Zr4Pd3PtSnGeSi2 (Cm)

Zr4Pd3PtSnGeSi2 was built from Zr2Pt2GeSi (R3m; itself made from TiPtGe by substitution) by replacing 50% of the Ge by Sn in an ordered pattern, then replacing 75% of the Pt by Pd in an ordered pattern.

HSE06: hybrid DFT, gave the structure
r2SCAN: meta-GGA DFT, relaxed for itself

Computing times, on virtual CPUs of a shared Intel Xeon server
Method | k-points | One run
HSE06 | 3×3×3 | 2.8 min on 6 CPUs
r2SCAN | 3×3×3 | 3.8 min on 2 CPUs
r2SCAN0 | 2×2×2 | 5.4 min on 2 CPUs
One run is the wall time to compute the 24-atom cell from scratch, at fixed geometry with those k-points, plus any analysis of its bands, orbitals and charges, which differs between methods. Semilocal runs correct the energies, forces and stresses of r2SCAN0 for a coarse k-mesh, and a single run's time leaves them out.

Spin-orbit coupling is left out of the properties listed below, though the crystal holds Pt.

Monoclinic, Cm (No. 8), with a = 15.073 Å, b = 8.690 Å, c = 8.708 Å, β = 125.2°
Si 2a (0.2510, 0, 0.750), 2a (0.7510, 0, 0.751), 4b (0.4996, 0.249, 0.750)
Sn 2a (0.7500, 0, 0.251), 2a (1/4, 0, 1/4)
Ge 4b (0.0005, 0.250, 0.250)
Zr 2a (0.9980, 0, 0.996), 2a (0.4983, 0, 0.000), 4b (0.2492, 0.249, 0.994), 4b (0.2500, 0.251, 0.506), 2a (0.0028, 0, 0.503), 2a (0.5031, 0, 0.503)
Pd 2a (0.8782, 0, 0.633), 4b (0.1257, 0.250, 0.628), 4b (0.1195, 0.250, 0.116), 2a (0.3754, 0, 0.119)
Pt 2a (0.3785, 0, 0.635), 2a (0.8750, 0, 0.118)

Property | HSE06 | r2SCAN
Band gap (eV) | 0.81 | 0.66
Formation energy (eV/atom) | −0.999 | −0.911
Volume per atom (Å³) | 19.41 | 19.58
Harmonic-mean electron mass (m_e) | 0.551 | 0.654

In HSE06 the gap is direct in this ordered cell. r2SCAN0 typically makes a semiconductor's gap 0.7 eV too wide. The hybrid r2SCAN0 in a DFT program disagrees on the band gap, giving 1.55 eV.

At 0 K, the machine-learned potential PET-MAD-S 1.6 finds no imaginary vibration at the zone centre.